Relaxed structures: MoReSe4

In MoReSe4, every Se atom was replaced by S or Te. Each began in the structure of MoReSe4, and the atoms and the lattice relaxed within its symmetry.

MoReS4 (P-6m2), held on the lattice of MoReSe4, spin-polarized, relaxed in rev-vdW-DF2 (VASP):
{"group": "P-6m2", "cell": {"a": 3.297, "c": 12.88}, "sites": [["Mo", "1a", 0, 0, 0], ["Re", "1d", "1/3", "2/3", 0.5], ["S", "2g", 0, 0, 0.3863], ["S", "2h", "1/3", "2/3", 0.1187]]}
